Relaxed structures: Y3Ge2Si2

In Y3Ge2Si2, a fraction x of the Ge atoms was replaced by Pb. Every composition used one cell of 14 atoms with 4 of these sites, and the atoms and the lattice relaxed.

Y3Ge2Si2 (P-1), relaxed in r2SCAN (VASP):
{"group": "P-1", "cell": {"a": 4.137, "b": 5.714, "c": 7.361, "alpha": 68.22, "beta": 73.71, "gamma": 68.79}, "sites": [["Ge", "2i", 0.4623, 0.7378, 0.3375], ["Si", "2i", 0.3044, 0.4648, 0.9263], ["Y", "1a", 0, 0, 0], ["Y", "2i", 0.1817, 0.2768, 0.36]]}

Y3Ge2Si2 (P-1), relaxed in PBEsol (Quantum ESPRESSO):
{"group": "P-1", "cell": {"a": 4.088, "b": 5.644, "c": 7.327, "alpha": 67.52, "beta": 89.99, "gamma": 68.78}, "sites": [["Ge", "2i", 0.4615, 0.0763, 0.6581], ["Si", "2i", 0.3064, 0.387, 0.0737], ["Y", "1a", 0, 0, 0], ["Y", "2i", 0.1821, 0.6361, 0.6403]]}

Y6PbGe3Si4 (P1), relaxed in PBEsol (Quantum ESPRESSO):
14
Lattice="5.3369 -2.0597 0.0193 2.2416 2.0603 6.7999 -5.3399 -6.1866 -0.0168" pbc="T T T"
Y 0.024 -8.183 0.088
Y 0.01 -4.183 0.059
Si -2.309 -6.166 0.519
Si 3.064 -4.142 0.48
Ge -0.624 -6.173 2.29
Ge -0.631 -2.076 2.282
Y -3.057 -4.057 2.371
Y 2.277 -2.128 2.399
Y 5.177 -2.085 4.345
Y -0.024 -4.108 4.361
Ge 2.877 -4.143 4.495
Pb 2.772 0.024 4.519
Si -0.789 -2.073 6.265
Si 4.661 0.007 6.346

Y3PbGeSi2 (P-1), relaxed in PBEsol (Quantum ESPRESSO):
{"group": "P-1", "cell": {"a": 5.8, "b": 7.545, "c": 8.274, "alpha": 66.0, "beta": 70.18, "gamma": 79.42}, "sites": [["Ge", "2i", 0.1118, 0.6628, 0.6461], ["Pb", "2i", 0.4106, 0.3309, 0.8543], ["Si", "2i", 0.16, 0.0639, 0.8606], ["Si", "2i", 0.335, 0.9195, 0.6337], ["Y", "2i", 0.1804, 0.6458, 0.0184], ["Y", "2i", 0.2355, 0.0032, 0.2671], ["Y", "2i", 0.2886, 0.3492, 0.4877]]}

Y6Pb3GeSi4 (P1), relaxed in PBEsol (Quantum ESPRESSO):
14
Lattice="5.4813 -2.0873 -0.0261 2.2437 2.0903 7.0206 -5.4889 -6.2821 0.0309" pbc="T T T"
Y 0.033 -8.291 0.089
Y 0.002 -4.269 0.072
Si -2.356 -6.267 0.538
Si 2.991 -4.194 0.466
Ge -0.623 -6.266 2.327
Y -3.175 -4.222 2.403
Pb -0.536 -2.112 2.352
Y 2.458 -2.045 2.397
Y 5.282 -2.01 4.544
Y -0.192 -4.271 4.572
Pb 2.785 -4.192 4.633
Pb 2.748 0.005 4.715
Si -0.743 -2.117 6.51
Si 4.729 0.022 6.541

Y3Pb2Si2 (P-1), relaxed in r2SCAN (VASP):
{"group": "P-1", "cell": {"a": 4.263, "b": 6.028, "c": 7.777, "alpha": 70.77, "beta": 74.12, "gamma": 69.34}, "sites": [["Pb", "2i", 0.4479, 0.7748, 0.3303], ["Si", "2i", 0.2909, 0.4883, 0.9296], ["Y", "1a", 0, 0, 0], ["Y", "2i", 0.1761, 0.3092, 0.3383]]}

Y3Pb2Si2 (P-1), relaxed in PBEsol (Quantum ESPRESSO):
{"group": "P-1", "cell": {"a": 4.205, "b": 5.934, "c": 7.775, "alpha": 99.5, "beta": 105.68, "gamma": 110.72}, "sites": [["Pb", "2i", 0.2175, 0.7684, 0.665], ["Si", "2i", 0.2251, 0.5203, 0.9303], ["Y", "1a", 0, 0, 0], ["Y", "2i", 0.4837, 0.3058, 0.6617]]}
